Computed properties of NbWS2Se2 (P-6m2)

This crystal was built from WSSe (P-6m2; itself made from WSe2 by substitution) by replacing 50% of the W by Re in an ordered pattern, then replacing Re by Nb.

Method
PBE+D3(BJ): plane-wave DFT (VASP), gave the structure

Computing times, on virtual CPUs of a shared server
Method | k-points | One run
PBE+D3(BJ) (VASP) | 14×14×3 | 83 s on 1 CPU
One run is the wall time to compute the 6-atom cell from scratch, at fixed geometry with those k-points, plus any analysis of its bands, orbitals and charges, which differs between methods.

The density of states is a broadened average over interpolated bands, and can be 20% or more from the value at the Fermi level itself. The formation energy's elemental references include the S8 molecule.

Structure
The crystal is hexagonal (P-6m2). Its primitive cell in fractional coordinates:
a, b, c = 3.275, 3.275, 12.4 Å; α, β, γ = 90°, 90°, 120°
S 0.3333 0.6667 0.1236
S 0.3333 0.6667 0.8764
Se 0 0 0.6402
Se 0 0 0.3598
Nb 0.3333 0.6667 0.5
W 0 0 0

Properties
Property | PBE+D3(BJ)
Formation energy (eV/atom) | −0.848
Volume per atom (Å³) | 19.19
Density of states at E_F (states/eV per atom) | 0.51

It has no band gap in PBE+D3(BJ), and the states at the Fermi level are mainly Nb d and Se p.